Relaxed structures: Ag8Sn

Films of Ag8Sn with (001) faces were cut to different thicknesses. Each has the bulk's composition, and bare surfaces. The in-plane lattice was held at the bulk's, and all atoms relaxed.

The (001) surface of Ag8Sn (I4/mmm), 4.1 Å film, relaxed in r2SCAN:
18
Lattice="8.891 0 0 0 8.891 0 0 0 15.0294" pbc="T T F"
Sn 4.446 4.446 6.36
Ag 4.446 1.445 6.538
Ag 1.445 4.446 6.538
Ag 7.446 4.446 6.538
Ag 4.446 7.446 6.538
Ag 1.468 1.468 6.586
Ag 7.423 1.468 6.586
Ag 1.468 7.423 6.586
Ag 7.423 7.423 6.586
Ag 2.977 2.977 8.443
Ag 5.914 2.977 8.443
Ag 2.977 5.914 8.443
Ag 5.914 5.914 8.443
Ag 3 0 8.492
Ag 5.891 0 8.492
Ag 0 3 8.492
Ag 0 5.891 8.492
Sn 0 0 8.669

The (001) surface of Ag8Sn (I4/mmm), 4.1 Å film, relaxed in PBEsol:
18
Lattice="8.7588 0 0 0 8.7588 0 0 0 15.0294" pbc="T T F"
Sn 4.379 4.379 6.383
Ag 4.379 1.431 6.544
Ag 1.431 4.379 6.544
Ag 7.327 4.379 6.544
Ag 4.379 7.327 6.544
Ag 1.452 1.452 6.576
Ag 7.307 1.452 6.576
Ag 1.452 7.307 6.576
Ag 7.307 7.307 6.576
Ag 2.948 0 8.486
Ag 5.811 0 8.486
Ag 0 2.948 8.486
Ag 2.928 2.928 8.454
Ag 5.831 2.928 8.454
Ag 0 5.811 8.486
Ag 2.928 5.831 8.454
Ag 5.831 5.831 8.454
Sn 0 0 8.647

The (001) surface of Ag8Sn (I4/mmm), 6.1 Å film, relaxed in r2SCAN:
27
Lattice="8.891 0 0 0 8.891 0 0 0 17.0589" pbc="T T F"
Ag 1.486 1.486 6.526
Ag 7.405 1.486 6.526
Sn 4.446 4.446 6.479
Ag 1.486 7.405 6.526
Ag 7.405 7.405 6.526
Ag 4.446 1.451 6.566
Ag 1.451 4.446 6.566
Ag 7.44 4.446 6.566
Ag 4.446 7.44 6.566
Sn 0 0 8.529
Ag 2.981 0 8.529
Ag 5.91 0 8.529
Ag 0 2.981 8.529
Ag 2.953 2.953 8.529
Ag 5.938 2.953 8.529
Ag 0 5.91 8.529
Ag 2.953 5.938 8.529
Ag 5.938 5.938 8.529
Ag 1.486 1.486 10.533
Ag 4.446 1.451 10.493
Ag 7.405 1.486 10.533
Ag 1.451 4.446 10.493
Ag 7.44 4.446 10.493
Ag 1.486 7.405 10.533
Ag 4.446 7.44 10.493
Ag 7.405 7.405 10.533
Sn 4.446 4.446 10.58

The (001) surface of Ag8Sn (I4/mmm), 6.1 Å film, relaxed in PBEsol:
27
Lattice="8.7588 0 0 0 8.7588 0 0 0 17.0589" pbc="T T F"
Ag 1.466 1.466 6.542
Ag 7.293 1.466 6.542
Sn 4.379 4.379 6.48
Ag 1.466 7.293 6.542
Ag 7.293 7.293 6.542
Ag 4.379 1.436 6.575
Ag 1.436 4.379 6.575
Ag 7.322 4.379 6.575
Ag 4.379 7.322 6.575
Sn 0 0 8.529
Ag 2.938 0 8.529
Ag 5.821 0 8.529
Ag 0 2.938 8.529
Ag 2.909 2.909 8.529
Ag 5.85 2.909 8.529
Ag 0 5.821 8.529
Ag 2.909 5.85 8.529
Ag 5.85 5.85 8.529
Ag 4.379 1.436 10.484
Ag 1.466 1.466 10.517
Ag 7.293 1.466 10.517
Ag 1.436 4.379 10.484
Ag 7.322 4.379 10.484
Ag 1.466 7.293 10.517
Ag 4.379 7.322 10.484
Ag 7.293 7.293 10.517
Sn 4.379 4.379 10.579

The (001) surface of Ag8Sn (I4/mmm), 8.1 Å film, relaxed in r2SCAN:
36
Lattice="8.891 0 0 0 8.891 0 0 0 19.0883" pbc="T T F"
Sn 4.446 4.446 6.219
Ag 1.518 1.518 6.521
Ag 4.446 1.48 6.527
Ag 7.373 1.518 6.521
Ag 1.48 4.446 6.527
Ag 7.411 4.446 6.527
Ag 1.518 7.373 6.521
Ag 4.446 7.411 6.527
Ag 7.373 7.373 6.521
Sn 0 0 8.449
Ag 3.002 0 8.51
Ag 5.889 0 8.51
Ag 0 3.002 8.51
Ag 2.977 2.977 8.519
Ag 5.914 2.977 8.519
Ag 0 5.889 8.51
Ag 2.977 5.914 8.519
Ag 5.914 5.914 8.519
Ag 4.446 1.443 10.579
Ag 1.469 1.469 10.569
Ag 7.422 1.469 10.569
Ag 1.443 4.446 10.579
Sn 4.446 4.446 10.64
Ag 7.448 4.446 10.579
Ag 1.469 7.422 10.569
Ag 4.446 7.448 10.579
Ag 7.422 7.422 10.569
Ag 2.965 0 12.561
Ag 5.926 0 12.561
Ag 2.927 2.927 12.567
Ag 5.964 2.927 12.567
Ag 0 2.965 12.561
Ag 0 5.926 12.561
Ag 2.927 5.964 12.567
Ag 5.964 5.964 12.567
Sn 0 0 12.869

The (001) surface of Ag8Sn (I4/mmm), 8.1 Å film, relaxed in PBEsol:
36
Lattice="8.7588 0 0 0 8.7588 0 0 0 19.0883" pbc="T T F"
Sn 4.379 4.379 6.27
Ag 1.488 1.488 6.541
Ag 4.379 1.458 6.548
Ag 7.27 1.488 6.541
Ag 1.458 4.379 6.548
Ag 7.301 4.379 6.548
Ag 1.488 7.27 6.541
Ag 4.379 7.301 6.548
Ag 7.27 7.27 6.541
Sn 0 0 8.48
Ag 2.954 0 8.52
Ag 5.805 0 8.52
Ag 2.926 2.926 8.529
Ag 5.833 2.926 8.529
Ag 0 2.954 8.52
Ag 0 5.805 8.52
Ag 2.926 5.833 8.529
Ag 5.833 5.833 8.529
Ag 4.379 1.426 10.568
Ag 1.453 1.453 10.56
Ag 7.306 1.453 10.56
Ag 1.426 4.379 10.568
Sn 4.379 4.379 10.608
Ag 7.333 4.379 10.568
Ag 1.453 7.306 10.56
Ag 4.379 7.333 10.568
Ag 7.306 7.306 10.56
Ag 2.921 0 12.54
Ag 5.838 0 12.54
Ag 0 2.921 12.54
Ag 2.891 2.891 12.547
Ag 5.868 2.891 12.547
Ag 0 5.838 12.54
Ag 2.891 5.868 12.547
Ag 5.868 5.868 12.547
Sn 0 0 12.818
